Crystal record: HfReSn2S8 (C2/m)

HfReSn2S8 was modelled from ZrMoSn2S8 (C2/m; itself made from SnS2 by substitution) by replacing Mo by Re, then replacing Zr by Hf.

How was it computed?
r2SCAN: meta-GGA DFT (our DFT code), gave the structure
HSE06: hybrid DFT (our DFT code), relaxed for itself
PBEsol: plane-wave DFT (our DFT code), relaxed for itself

Computing times, on virtual CPUs of a shared AMD EPYC server
Method | k-points | One run
r2SCAN (our DFT code) | 6×6×6 | 2.3 min on 1 CPU
PBEsol (our DFT code) | 6×6×6 | 84 s on 1 CPU
r2SCAN+D3(BJ) (our DFT code) | 6×6×6 | 77 s on 1 CPU
HSE06 (our DFT code) | 6×6×6 | 76 s on 8 CPUs
HSEsol+SOC (our DFT code) | 6×6×6 | 8.2 min on 16 CPUs
One run is the wall time to compute the 12-atom cell from scratch, at fixed geometry with those k-points, plus any analysis of its bands, orbitals and charges, which differs between methods.

The formation energy's elemental references include the S8 molecule. HSE06 tends to make a metal's bands too wide and its moments too large, so a GGA is often nearer to measurement. The density of states is a broadened average over interpolated bands, and can be 20% or more from the value at the Fermi level itself.

Where are the atoms?
data_HfReSn2S8
_symmetry_space_group_name_H-M 'C2/m'
_symmetry_Int_Tables_number 12
_cell_length_a 12.593
_cell_length_b 7.451
_cell_length_c 7.008
_cell_angle_alpha 90
_cell_angle_beta 122.84
_cell_angle_gamma 90
loop_
_atom_site_label
_atom_site_fract_x
_atom_site_fract_y
_atom_site_fract_z
S1 0.2249 0 0.7267
S2 0.2408 0 0.2283
S3 0.0041 0.2339 0.2691
Hf1 0 0 0
Re1 0 0 0.5
Sn1 0.25 0.25 0.5

What is known of its stability?
At 0 K, r2SCAN finds no imaginary vibration at the zone centre, though HSE06 finds it unstable, with imaginary vibration at the zone centre (down to 64i cm⁻¹).

What does the calculation predict?
Formation energy (eV/atom): r2SCAN gives −0.735, HSE06 gives −0.636, PBEsol gives −0.650
Volume per atom (Å³): r2SCAN gives 23.02, HSE06 gives 23.08, PBEsol gives 22.34
Bulk modulus (GPa): PBEsol gives 35
Density of states within 0.4 eV of E_F (states/eV per atom): r2SCAN gives 0.47, HSE06 gives 0.33, PBEsol gives 0.49

It has no band gap in r2SCAN, and the states at the Fermi level are mainly Re d and S p. It has none in HSE06 or HSEsol+SOC either. GAM in the program VASP disagrees on the formation energy, giving −0.313 eV/atom.